Relaxed structures: PdZnAl

The outermost plane of Zn on both faces of a (110) film of PdZnAl was replaced by Ga, Ag or Hg. The film has 12 atoms in its cell. They relaxed, at the in-plane lattice that an earlier step gave it.

A (110) film of PdZnAl, about 8 Å thick, relaxed in PBEsol (GPAW):
12
Lattice="5.8644 0 0 0 4.1468 0 0 0 19.2207" pbc="T T F"
Zn 1.353 0 6.006
Pd 2.631 2.073 6.771
Al 4.035 0 6.953
Pd 0.363 0 8.282
Zn 4.588 2.073 8.546
Al 1.69 2.073 8.99
Al 4.622 0 10.231
Zn 1.656 0 10.675
Pd 3.295 2.073 10.939
Al 1.103 2.073 12.268
Pd 5.563 0 12.449
Zn 4.286 2.073 13.215

A (110) film of PdZnAl, about 8 Å thick, with Ga for the outermost Zn, relaxed in PBEsol (GPAW):
12
Lattice="5.8644 0 0 0 4.1468 0 0 0 20.2115" pbc="T T F"
Ga 1.459 0 6.898
Pd 2.857 2.073 6.998
Al 4.211 0 7.288
Pd 0.116 0 8.968
Zn 4.445 2.073 9.096
Al 1.573 2.073 9.176
Al 4.505 0 11.035
Zn 1.513 0 11.116
Pd 3.048 2.073 11.243
Al 1.279 2.073 12.923
Pd 5.79 0 13.214
Ga 4.391 2.073 13.314

A (110) film of PdZnAl, about 8 Å thick, with Ag for the outermost Zn, relaxed in PBEsol (GPAW):
12
Lattice="5.8644 0 0 0 4.1468 0 0 0 20.2115" pbc="T T F"
Ag 1.29 0 6.824
Pd 3.009 2.073 6.949
Al 4.303 0 7.2
Al 1.556 2.073 8.976
Zn 4.459 2.073 9.031
Pd 0.044 0 9.156
Pd 2.976 2.073 11.056
Zn 1.527 0 11.18
Al 4.488 0 11.236
Al 1.371 2.073 13.011
Pd 0.077 0 13.263
Ag 4.222 2.073 13.387

A (110) film of PdZnAl, about 8 Å thick, with Hg for the outermost Zn, relaxed in PBEsol (GPAW):
12
Lattice="5.8644 0 0 0 4.1468 0 0 0 20.2115" pbc="T T F"
Hg 1.121 0 6.198
Pd 2.71 2.073 7.229
Al 4.057 0 7.467
Pd 0.388 0 8.835
Zn 4.642 2.073 9.041
Al 1.744 2.073 9.446
Al 4.676 0 10.766
Zn 1.709 0 11.171
Pd 3.32 2.073 11.377
Al 1.125 2.073 12.744
Pd 5.642 0 12.983
Hg 4.053 2.073 14.014
